Relaxed structures: AuCuIn2Sn4

In AuCuIn2Sn4, a fraction x of the Au atoms was replaced by Pd. Every composition used one cell of 16 atoms with 2 of these sites, and the atoms and the lattice relaxed.

AuCuIn2Sn4 (P2/m), relaxed in r2SCAN (VASP):
{"group": "P2/m", "cell": {"a": 5.872, "b": 4.334, "c": 7.843, "beta": 90.83}, "sites": [["Au", "1a", 0, 0, 0], ["Cu", "1d", 0.5, 0, 0], ["In", "1f", 0, 0.5, 0.5], ["In", "1h", 0.5, 0.5, 0.5], ["Sn", "2m", 0.2678, 0, 0.7088], ["Sn", "2n", 0.2752, 0.5, 0.1348]]}

AuCuIn2Sn4 (P2/m), relaxed in PBEsol (GPAW):
{"group": "P2/m", "cell": {"a": 5.813, "b": 4.268, "c": 7.826, "beta": 90.95}, "sites": [["Au", "1a", 0, 0, 0], ["Cu", "1d", 0.5, 0, 0], ["In", "1f", 0, 0.5, 0.5], ["In", "1h", 0.5, 0.5, 0.5], ["Sn", "2m", 0.2649, 0, 0.7097], ["Sn", "2n", 0.2731, 0.5, 0.1375]]}

PdAuCu2In4Sn8 (C2/m), relaxed in PBEsol (GPAW):
{"group": "C2/m", "cell": {"a": 11.425, "b": 8.47, "c": 9.636, "beta": 125.07}, "sites": [["Au", "2b", 0, 0.5, 0], ["Cu", "4i", 0.2437, 0.5, 0.9952], ["In", "4f", 0.25, 0.25, 0.5], ["In", "4h", 0, 0.2607, 0.5], ["Pd", "2a", 0, 0, 0], ["Sn", "4i", 0.221, 0, 0.7082], ["Sn", "4i", 0.2361, 0.5, 0.7169], ["Sn", "8j", 0.0642, 0.2417, 0.8632]]}

PdCuIn2Sn4 (P2/m), relaxed in r2SCAN (VASP):
{"group": "P2/m", "cell": {"a": 5.705, "b": 4.257, "c": 7.946, "beta": 90.86}, "sites": [["Cu", "1d", 0.5, 0, 0], ["In", "1f", 0, 0.5, 0.5], ["In", "1h", 0.5, 0.5, 0.5], ["Pd", "1a", 0, 0, 0], ["Sn", "2m", 0.2506, 0, 0.7148], ["Sn", "2n", 0.2561, 0.5, 0.1331]]}

PdCuIn2Sn4 (P2/m), relaxed in PBEsol (GPAW):
{"group": "P2/m", "cell": {"a": 5.651, "b": 4.174, "c": 7.956, "beta": 90.84}, "sites": [["Cu", "1d", 0.5, 0, 0], ["In", "1f", 0, 0.5, 0.5], ["In", "1h", 0.5, 0.5, 0.5], ["Pd", "1a", 0, 0, 0], ["Sn", "2m", 0.2503, 0, 0.7174], ["Sn", "2n", 0.2557, 0.5, 0.1368]]}
